Relaxed structures: VNiGa

One point defect at a time was put into VNiGa: Ni-on-V antisite; Ni vacancy; V-on-Ni antisite. The perfect cell has 27 atoms. Its lattice was held, and the atoms relaxed.

A neutral Ni-on-V antisite in VNiGa (I4mm), 27-atom cell, relaxed in r2SCAN:
{"group": "I4mm", "cell": {"a": 8.029, "c": 10.382}, "sites": [["Ga", "2a", 0, 0, 0.6793], ["Ga", "8c", 0.166, 0.166, 0.1805], ["Ga", "8d", 0, 0.3327, 0.6802], ["Ni", "2a", 0, 0, 0.0053], ["Ni", "2a", 0, 0, 0.3418], ["Ni", "8c", 0.1654, 0.1654, 0.8396], ["Ni", "8d", 0, 0.3334, 0.3363], ["V", "8c", 0.1666, 0.1666, 0.4994], ["V", "8d", 0, 0.334, 0.9979]]}

A neutral Ni-on-V antisite in VNiGa (I4mm), 27-atom cell, relaxed in PBEsol:
{"group": "I4mm", "cell": {"a": 8.005, "c": 10.327}, "sites": [["Ga", "2a", 0, 0, 0.6785], ["Ga", "8c", 0.1661, 0.1661, 0.1802], ["Ga", "8d", 0, 0.333, 0.6795], ["Ni", "2a", 0, 0, 0.0052], ["Ni", "2a", 0, 0, 0.3424], ["Ni", "8c", 0.1652, 0.1652, 0.8402], ["Ni", "8d", 0, 0.3334, 0.3375], ["V", "8c", 0.1668, 0.1668, 0.4991], ["V", "8d", 0, 0.3335, 0.9975]]}

A neutral Ni-on-V antisite in VNiGa (I4mm), 27-atom cell, relaxed in r2SCAN+rVV10:
{"group": "I4mm", "cell": {"a": 8.006, "c": 10.348}, "sites": [["Ga", "2a", 0, 0, 0.6794], ["Ga", "8c", 0.1659, 0.1659, 0.1805], ["Ga", "8d", 0, 0.3327, 0.6803], ["Ni", "2a", 0, 0, 0.0053], ["Ni", "2a", 0, 0, 0.3416], ["Ni", "8c", 0.1653, 0.1653, 0.8395], ["Ni", "8d", 0, 0.3333, 0.3361], ["V", "8c", 0.1666, 0.1666, 0.4994], ["V", "8d", 0, 0.334, 0.998]]}

A neutral Ni vacancy in VNiGa (I4mm), 27-atom cell, relaxed in r2SCAN:
{"group": "I4mm", "cell": {"a": 8.029, "c": 10.382}, "sites": [["Ga", "2a", 0, 0, 0.0053], ["Ga", "8c", 0.1616, 0.1616, 0.5235], ["Ga", "8d", 0, 0.3335, 0.0112], ["Ni", "8c", 0.165, 0.165, 0.1655], ["Ni", "8d", 0, 0.3404, 0.6734], ["V", "2a", 0, 0, 0.3352], ["V", "8c", 0.1696, 0.1696, 0.8294], ["V", "8d", 0, 0.3278, 0.3346]]}

A neutral Ni vacancy in VNiGa (I4mm), 27-atom cell, relaxed in PBEsol:
{"group": "I4mm", "cell": {"a": 8.005, "c": 10.327}, "sites": [["Ga", "2a", 0, 0, 0.0069], ["Ga", "8c", 0.1621, 0.1621, 0.5222], ["Ga", "8d", 0, 0.3324, 0.0109], ["Ni", "8c", 0.1655, 0.1655, 0.1681], ["Ni", "8d", 0, 0.3406, 0.673], ["V", "2a", 0, 0, 0.3345], ["V", "8c", 0.1678, 0.1678, 0.8286], ["V", "8d", 0, 0.3293, 0.3346]]}

A neutral Ni vacancy in VNiGa (I4mm), 27-atom cell, relaxed in r2SCAN+rVV10:
{"group": "I4mm", "cell": {"a": 8.006, "c": 10.348}, "sites": [["Ga", "2a", 0, 0, 0.0059], ["Ga", "8c", 0.1616, 0.1616, 0.5235], ["Ga", "8d", 0, 0.3332, 0.0113], ["Ni", "8c", 0.1651, 0.1651, 0.1658], ["Ni", "8d", 0, 0.3405, 0.6729], ["V", "2a", 0, 0, 0.3349], ["V", "8c", 0.1691, 0.1691, 0.8293], ["V", "8d", 0, 0.3282, 0.3348]]}

A neutral V-on-Ni antisite in VNiGa (I4mm), 27-atom cell, spin-polarized, relaxed in r2SCAN (doubtful):
{"group": "I4mm", "cell": {"a": 8.029, "c": 10.382}, "sites": [["Ga", "2a", 0, 0, 0.0137], ["Ga", "8c", 0.1685, 0.1685, 0.5127], ["Ga", "8d", 0, 0.3348, 0.0141], ["Ni", "8c", 0.1656, 0.1656, 0.169], ["Ni", "8d", 0, 0.3373, 0.67], ["V", "2a", 0, 0, 0.3357], ["V", "2a", 0, 0, 0.6803], ["V", "8c", 0.169, 0.169, 0.836], ["V", "8d", 0, 0.333, 0.3313]]}

A neutral V-on-Ni antisite in VNiGa (I4mm), 27-atom cell, spin-polarized, relaxed in PBEsol:
{"group": "I4mm", "cell": {"a": 8.005, "c": 10.327}, "sites": [["Ga", "2a", 0, 0, 0.0135], ["Ga", "8c", 0.1683, 0.1683, 0.5127], ["Ga", "8d", 0, 0.334, 0.0133], ["Ni", "8c", 0.165, 0.165, 0.1716], ["Ni", "8d", 0, 0.3384, 0.6701], ["V", "2a", 0, 0, 0.3352], ["V", "2a", 0, 0, 0.679], ["V", "8c", 0.168, 0.168, 0.8346], ["V", "8d", 0, 0.3342, 0.3313]]}

A neutral V-on-Ni antisite in VNiGa (I4mm), 27-atom cell, spin-polarized, relaxed in r2SCAN+rVV10 (doubtful):
{"group": "I4mm", "cell": {"a": 8.006, "c": 10.348}, "sites": [["Ga", "2a", 0, 0, 0.0136], ["Ga", "8c", 0.1685, 0.1685, 0.5128], ["Ga", "8d", 0, 0.3347, 0.0141], ["Ni", "8c", 0.1655, 0.1655, 0.1691], ["Ni", "8d", 0, 0.3374, 0.6698], ["V", "2a", 0, 0, 0.3357], ["V", "2a", 0, 0, 0.68], ["V", "8c", 0.1691, 0.1691, 0.8359], ["V", "8d", 0, 0.333, 0.3315]]}
